Relaxed structures: ScGaAl2N4

In strained ScGaAl2N4, one N atom in 16 (next to 3 Al and 1 Sc) was replaced by C or O. All runs used one cell of 32 atoms, in which the atoms and the lattice normal to the strained plane relaxed.

C substituting for N (next to 3 Al and 1 Sc) in ScGaAl2N4 (Pm), under +3% of biaxial strain in the (010) plane ({11-20} on the underlying hexagonal axes), 1 in 16, spin-polarized, relaxed in PBEsol:
32
Lattice="-5.7503 -5.2929 0 -5.7828 5.2929 0 0.0162 -5.2929 -6.3627" pbc="T T T"
Ga -6.705 -7.945 -4.774
Al -2.859 -5.317 -4.786
N -6.693 -4.668 -4.752
N -0.998 -4.67 -4.759
Ga -6.73 -2.655 -4.764
N -8.545 -1.942 -4.78
N -2.766 -1.933 -4.761
Al -8.555 -5.309 -4.701
N -5.804 -7.231 -3.181
Al -5.759 -5.301 -3.168
N -3.846 -4.788 -3.213
Sc -9.612 -2.633 -3.184
Sc -3.845 -2.633 -3.178
N -5.82 -1.938 -3.182
Al -5.775 -0.008 -3.194
N -3.862 0.505 -3.15
Al -8.572 -0.016 -1.662
N -6.764 -4.67 -1.603
Ga -6.721 -2.652 -1.589
N -8.532 -1.933 -1.602
N -2.778 -1.942 -1.583
Al -2.875 -0.024 -1.577
N -6.709 0.624 -1.61
Ga -6.746 2.638 -1.599
Sc -3.839 -2.668 0
N -5.81 -1.94 0
Al -5.783 -0.005 0
Al -0.109 -0.008 0
C -9.644 0.404 0
N -3.872 0.524 0
Sc -3.861 2.695 0
N -5.856 3.348 0

O substituting for N (next to 3 Al and 1 Sc) in ScGaAl2N4 (Pm), under +3% of biaxial strain in the (010) plane ({11-20} on the underlying hexagonal axes), 1 in 16, spin-polarized, relaxed in PBEsol:
32
Lattice="-5.7503 -5.2929 0 -5.7828 5.2929 0 0.0162 -5.2929 -6.3289" pbc="T T T"
Ga -6.712 -7.94 -4.751
N -2.775 -1.917 -4.764
Al -8.569 -5.331 -4.706
Al -2.853 -5.318 -4.738
N -6.727 -4.677 -4.749
N -0.967 -4.674 -4.747
Ga -6.721 -2.653 -4.744
N -8.526 -1.923 -4.741
N -5.808 -7.236 -3.168
Al -5.77 -5.316 -3.159
Sc -9.622 -2.622 -3.164
Sc -3.856 -2.622 -3.164
N -5.824 -1.943 -3.161
Al -5.786 -0.023 -3.17
N -3.874 0.509 -3.189
N -3.858 -4.784 -3.14
N -6.733 -4.674 -1.582
Ga -6.728 -2.647 -1.578
N -8.542 -1.917 -1.564
N -2.759 -1.923 -1.588
Al -8.585 -0.038 -1.623
Al -2.869 -0.025 -1.591
N -6.744 0.616 -1.58
Ga -6.737 2.64 -1.585
Sc -3.835 -2.576 0
N -5.816 -1.949 0
Al -5.789 -0.031 0
Al -0.117 -0.047 0
O -9.596 0.502 0
N -3.876 0.469 0
Sc -3.856 2.623 0
N -5.815 3.358 0
